Relaxed structures: SnSi3Ge4

One point defect at a time was put into SnSi3Ge4: Ge vacancy (site 3 of 4); Ge vacancy (site 4 of 4); Si-on-Sn antisite. The perfect cell has 32 atoms. Its lattice was held, and the atoms relaxed.

A neutral Ge vacancy (site 3 of 4) in SnSi3Ge4 (R3m), 32-atom cell, relaxed in PBE (VASP):
{"group": "R3m", "cell": {"a": 8.123, "c": 39.959}, "sites": [["Ge", "3a", 0, 0, 0.1876], ["Ge", "3a", 0, 0, 0.4448], ["Ge", "3a", 0, 0, 0.9384], ["Ge", "9b", 0.0003, 0.5001, 0.9384], ["Ge", "9b", 0.0859, 0.543, 0.4416], ["Ge", "9b", 0.1668, 0.3335, 0.0194], ["Ge", "9b", 0.1677, 0.3354, 0.5245], ["Si", "3a", 0, 0, 0.2504], ["Si", "3a", 0, 0, 0.5053], ["Si", "3a", 0, 0, 0.9993], ["Si", "9b", 0.006, 0.503, 0.5026], ["Si", "9b", 0.0092, 0.5046, 0.0003], ["Si", "9b", 0.1669, 0.3338, 0.5857], ["Sn", "3a", 0, 0, 0.6926], ["Sn", "9b", 0.0201, 0.5101, 0.7538]]}

A neutral Ge vacancy (site 4 of 4) in SnSi3Ge4 (R3m), 32-atom cell, relaxed in PBE (VASP):
{"group": "R3m", "cell": {"a": 8.123, "c": 39.959}, "sites": [["Ge", "3a", 0, 0, 0.1832], ["Ge", "3a", 0, 0, 0.4362], ["Ge", "3a", 0, 0, 0.6888], ["Ge", "9b", 0.0034, 0.5017, 0.6878], ["Ge", "9b", 0.1667, 0.3334, 0.769], ["Ge", "9b", 0.1681, 0.3362, 0.5171], ["Ge", "9b", 0.172, 0.3441, 0.2752], ["Si", "3a", 0, 0, 0.4985], ["Si", "3a", 0, 0, 0.7497], ["Si", "3a", 0, 0, 0.9993], ["Si", "9b", 0.0003, 0.5002, 0.4969], ["Si", "9b", 0.0005, 0.5003, 0.0024], ["Si", "9b", 0.0011, 0.5005, 0.7495], ["Sn", "3a", 0, 0, 0.2507], ["Sn", "9b", 0.1948, 0.3895, 0.5856]]}

A neutral Si-on-Sn antisite in SnSi3Ge4 (R3m), 32-atom cell, relaxed in PBE (VASP):
{"group": "R3m", "cell": {"a": 8.123, "c": 39.959}, "sites": [["Ge", "3a", 0, 0, 0.1876], ["Ge", "3a", 0, 0, 0.443], ["Ge", "3a", 0, 0, 0.6873], ["Ge", "3a", 0, 0, 0.9362], ["Ge", "9b", 0.0184, 0.5092, 0.4409], ["Ge", "9b", 0.1669, 0.3338, 0.5223], ["Ge", "9b", 0.167, 0.334, 0.0162], ["Ge", "9b", 0.1676, 0.3351, 0.2698], ["Si", "3a", 0, 0, 0.2498], ["Si", "3a", 0, 0, 0.5031], ["Si", "3a", 0, 0, 0.7507], ["Si", "3a", 0, 0, 0.9971], ["Si", "9b", 0.0034, 0.5017, 0.5018], ["Si", "9b", 0.1668, 0.3336, 0.5832], ["Si", "9b", 0.1681, 0.3361, 0.3311], ["Sn", "9b", 0, 0.5, 0.7497]]}
